Orthorhombic LaTiNi2 from first principles

This crystal was derived from LaScNi2 (Amm2) by replacing Sc by Ti.

We optimised the atoms and lattice with plane-wave r2SCAN in our DFT code, keeping the symmetry. For comparison we relaxed it with the hybrid HSE06 (our DFT code).

Computing times, on virtual CPUs of a shared AMD EPYC server
Method | k-points | One run
r2SCAN (our DFT code) | 9×12×12 | 51 s on 1 CPU
r2SCAN (our DFT code, second run) | 9×12×12 | 42 s on 1 CPU
HSE06 (our DFT code) | 7×10×10 | 49 s on 6 CPUs
PBEsol+DMFT (w2dynamics) | 12×8×12 | not given
One run is the wall time to compute the 4-atom cell from scratch, at fixed geometry with those k-points, plus any analysis of its bands, orbitals and charges, which differs between methods. DMFT's k-points and times are for primitive cells, which can have fewer atoms, and one run covers its bands and all the iterations of its loop.

A machine-learned potential finds that this structure, once disturbed, distorts and gains at least 12 meV per atom. The properties listed below are for a state with no moment on Ni. The plasma energy is the unscreened one, from the bands' slopes on the Fermi surface, which was sampled on a fine grid of its own, and not on the k-mesh. It is not the plasmon's energy, which is shifted by transitions between bands. Among metals that have been measured, Drude fits to optical data mostly come within 10% of such values for simple and noble metals. They are up to about 40% lower for transition metals and their compounds, and lower still for strongly correlated ones. The mean over directions is a root mean square. The product ρλ of resistivity and mean free path follows from the Fermi surface alone, which was sampled on a fine grid of its own, and not on the k-mesh. It assumes one mean free path λ for all electrons, and gives neither ρ nor λ by itself. The smaller it is, the less resistivity a thin film's or wire's surfaces add. As a guide to real films it is rough: among metals that have been measured, fits to resistivity against thickness match it for some, and are larger for most, at times tenfold. The mean over directions is a harmonic one. HSE06 tends to make a metal's bands too wide and its moments too large, so a GGA is often nearer to measurement.

Orthorhombic, Amm2 (No. 38), with a = 4.223 Å, b = 3.344 Å, c = 10.255 Å
Ti 2b (1/2, 0, 0.2645)
Ni 2a (0, 0, 0.7319), 2b (1/2, 0, 0.5920)
La 2a (0, 0, 0.9933)

Method | Formation energy (eV/atom) | Volume per atom (Å³) | Drude plasma energy (mean over directions), in eV | Resistivity times mean free path, ρλ (mean over directions), in 10⁻¹⁶ Ω m²
r2SCAN | −0.132 | 18.10 | 3.65 | 11.7
HSE06 | −0.126 | 18.01 | n/a | n/a

It has no band gap in r2SCAN, and the states at the Fermi level are mainly Ti d and La d. It has none in HSE06 either. GAM in the program VASP disagrees on the formation energy, giving 0.022 eV/atom. Dynamical mean-field theory (PBEsol+DMFT in w2dynamics; U = 8.5 eV and J = 0.93 eV on Ni d; U = 3.7 eV and J = 0.57 eV on Ti d; no 4f states) describes the paramagnet at 600 K. Such results depend on U and J. The paramagnet is a Fermi liquid. It has a mass enhancement of 1.2 and no large unscreened d moment.

At 0 K, PBEsol in our DFT code finds no imaginary vibration at the zone centre, though the machine-learned potential MACE-MPA-0 finds it unstable, with imaginary vibration in a supercell of 64 atoms (down to 99i cm⁻¹).